Relaxed structures: GeSb2SeTe3

Biaxial strain was applied to a sheet of GeSb2SeTe3 in its plane. Positive strain is tensile. Only the atoms relaxed in the strained cells.

A sheet of GeSb2SeTe3, relaxed in PBEsol (VASP):
14
Lattice="4.1374 0 0 0 7.1662 0 0 0 23.9323" pbc="T T F"
Te 0 0.015 6.583
Te 2.069 3.579 6.58
Ge 2.069 1.197 8.03
Ge 0 4.786 8.001
Te 2.069 5.959 10.063
Te 0 2.41 10.191
Sb 0 7.122 11.853
Sb 2.069 3.637 11.974
Te 2.069 1.193 13.835
Se 0 4.765 13.823
Sb 2.069 5.87 15.714
Sb 0 2.474 15.766
Se 2.069 3.598 17.28
Te 0 7.142 17.407

A sheet of GeSb2SeTe3, -0.5% biaxial strain in its plane, relaxed in PBEsol (VASP):
14
Lattice="4.1149 0 0 0 7.134 0 0 0 23.9323" pbc="T T F"
Te 0 0.012 6.558
Te 2.057 3.56 6.553
Ge 2.057 1.189 8.013
Ge 0 4.762 7.982
Te 2.057 5.931 10.051
Te 0 2.399 10.184
Sb 0 7.089 11.851
Sb 2.057 3.622 11.975
Te 2.057 1.187 13.842
Se 0 4.746 13.833
Sb 2.057 5.847 15.732
Sb 0 2.464 15.784
Se 2.057 3.583 17.307
Te 0 7.114 17.434

A sheet of GeSb2SeTe3, +0.5% biaxial strain in its plane, relaxed in PBEsol (VASP):
14
Lattice="4.1562 0 0 0 7.2057 0 0 0 23.9323" pbc="T T F"
Te 0 0.013 6.608
Te 2.078 3.597 6.606
Ge 2.078 1.203 8.047
Ge 0 4.811 8.019
Te 2.078 5.992 10.076
Te 0 2.42 10.199
Sb 0 7.163 11.855
Sb 2.078 3.654 11.973
Te 2.078 1.201 13.828
Se 0 4.79 13.812
Sb 0 2.49 15.748
Sb 2.078 5.903 15.697
Se 2.078 3.622 17.253
Te 0 7.182 17.38

A sheet of GeSb2SeTe3, +1% biaxial strain in its plane, relaxed in PBEsol (VASP):
14
Lattice="4.1769 0 0 0 7.2415 0 0 0 23.9323" pbc="T T F"
Te 0 0.013 6.632
Te 2.088 3.616 6.631
Ge 0 4.836 8.036
Ge 2.088 1.209 8.063
Te 2.088 6.023 10.088
Te 0 2.432 10.207
Sb 0 7.201 11.855
Sb 2.088 3.67 11.974
Te 2.088 1.208 13.821
Se 0 4.812 13.803
Sb 0 2.504 15.729
Sb 2.088 5.931 15.682
Se 2.088 3.642 17.225
Te 0 7.215 17.355
